Relaxed structures: Ta

Hydrostatic pressure was applied to Ta. The atoms and the lattice relaxed at each pressure.

Ta (Im-3m), relaxed in AM05 (VASP):
{"group": "Im-3m", "cell": {"a": 3.277}, "sites": [["Ta", "2a", 0, 0, 0]]}

Ta (Im-3m), at 5 GPa, relaxed in AM05 (VASP):
{"group": "Im-3m", "cell": {"a": 3.252}, "sites": [["Ta", "2a", 0, 0, 0]]}

Ta (Im-3m), at 5 GPa, relaxed in r2SCAN+rVV10 (VASP):
{"group": "Im-3m", "cell": {"a": 3.276}, "sites": [["Ta", "2a", 0, 0, 0]]}

Ta (Im-3m), at 10 GPa, relaxed in AM05 (VASP):
{"group": "Im-3m", "cell": {"a": 3.229}, "sites": [["Ta", "2a", 0, 0, 0]]}

Ta (Im-3m), at 10 GPa, relaxed in r2SCAN+rVV10 (VASP):
{"group": "Im-3m", "cell": {"a": 3.252}, "sites": [["Ta", "2a", 0, 0, 0]]}

Ta (Im-3m), at 20 GPa, relaxed in AM05 (VASP):
{"group": "Im-3m", "cell": {"a": 3.189}, "sites": [["Ta", "2a", 0, 0, 0]]}

Ta (Im-3m), at 20 GPa, relaxed in r2SCAN+rVV10 (VASP):
{"group": "Im-3m", "cell": {"a": 3.211}, "sites": [["Ta", "2a", 0, 0, 0]]}

Ta (Im-3m), at 20 GPa, relaxed in LDA (SIESTA):
{"group": "Im-3m", "cell": {"a": 3.167}, "sites": [["Ta", "2a", 0, 0, 0]]}
